Relaxed structures: LiSi2N3

The outermost plane of Li on both faces of a (110) film of LiSi2N3 was replaced by Na, Cu or Ag. The film has 24 atoms in its cell. They relaxed, at the in-plane lattice that an earlier step gave it.

A (110) film of LiSi2N3, about 9 Å thick (on the ordered crystal's own axes), relaxed in PBE (VASP):
24
Lattice="5.3436 0 0 0 4.8119 0 0 0 20.7656" pbc="T T F"
Li 1.863 2.35 6.461
N 3.799 3.016 6.521
N 1.914 0.408 6.816
Si 3.43 4.574 6.908
N 4.617 0.631 7.787
Si 4.402 2.378 7.997
Si 0.874 4.763 8.076
N 0.696 3.025 8.322
N 3.394 2.726 9.343
N 1.417 0.617 9.633
Si 1.757 2.359 9.581
Li 3.534 0.002 9.734
Li 4.423 2.408 11.032
N 1.196 3.023 11.133
Si 0.856 4.765 11.184
N 4.563 0.32 11.423
N 1.918 0.619 12.444
Si 1.739 2.357 12.69
Si 3.555 4.784 12.769
N 3.34 3.037 12.979
Si 4.527 2.168 13.857
N 0.699 2.814 13.95
N 4.158 0.61 14.245
Li 0.751 4.756 14.305

A (110) film of LiSi2N3, about 9 Å thick (on the ordered crystal's own axes), with Na for the outermost Li, relaxed in PBE (VASP):
24
Lattice="5.3436 0 0 0 4.8119 0 0 0 20.8439" pbc="T T F"
Na 1.466 2.504 6.05
N 3.943 3.027 6.491
N 1.882 0.267 6.809
Si 3.434 4.533 6.956
N 4.593 0.631 7.836
Si 4.383 2.376 8.028
Si 0.854 4.745 8.122
N 0.638 3.03 8.429
N 3.353 2.756 9.346
Si 1.73 2.359 9.623
N 1.42 0.615 9.657
Li 3.535 0.005 9.793
Li 4.422 2.411 11.05
N 1.194 3.021 11.187
Si 0.883 4.764 11.221
N 4.604 0.35 11.498
N 1.975 0.624 12.415
Si 1.759 2.339 12.722
Si 3.574 4.782 12.816
N 3.364 3.037 13.008
Si 4.523 2.127 13.888
N 0.732 2.673 14.034
N 4.015 0.621 14.353
Na 1.147 0.098 14.794

A (110) film of LiSi2N3, about 9 Å thick (on the ordered crystal's own axes), with Cu for the outermost Li, relaxed in PBE (VASP):
24
Lattice="5.3436 0 0 0 4.8119 0 0 0 20.8439" pbc="T T F"
Cu 2.436 1.966 6.246
N 3.922 3.108 6.508
N 1.794 0.279 6.775
Si 3.405 4.639 6.89
N 4.555 0.666 7.868
Si 4.397 2.424 8.054
Si 0.809 4.782 8.13
N 0.634 3.08 8.446
N 3.359 2.795 9.365
N 1.412 0.66 9.646
Si 1.735 2.403 9.629
Li 3.529 0.044 9.777
Li 4.428 2.45 11.067
N 1.201 3.066 11.198
Si 0.878 4.809 11.215
N 4.598 0.389 11.479
N 1.98 0.674 12.398
Si 1.805 2.376 12.713
Si 3.561 0.019 12.79
N 3.402 3.072 12.976
Si 4.553 2.233 13.954
N 0.819 2.685 14.069
N 4.035 0.702 14.336
Cu 0.178 4.372 14.598

A (110) film of LiSi2N3, about 9 Å thick (on the ordered crystal's own axes), with Ag for the outermost Li, relaxed in PBE (VASP):
24
Lattice="5.3436 0 0 0 4.8119 0 0 0 20.8439" pbc="T T F"
Ag 1.699 2.382 6.047
N 3.975 3.05 6.486
N 1.865 0.257 6.799
Si 3.433 4.548 6.93
N 4.576 0.643 7.832
Si 4.389 2.387 8.028
Si 0.832 4.752 8.12
N 0.62 3.053 8.464
N 3.351 2.762 9.343
N 1.409 0.63 9.646
Si 1.731 2.37 9.631
Li 3.532 0.014 9.79
Li 4.426 2.419 11.054
N 1.205 3.036 11.198
Si 0.882 4.776 11.213
N 4.606 0.356 11.501
N 1.993 0.647 12.38
Si 1.782 2.346 12.724
Si 3.568 4.793 12.816
N 3.381 3.049 13.012
Si 4.524 2.143 13.914
N 0.749 2.663 14.045
N 3.982 0.644 14.358
Ag 0.914 4.788 14.797
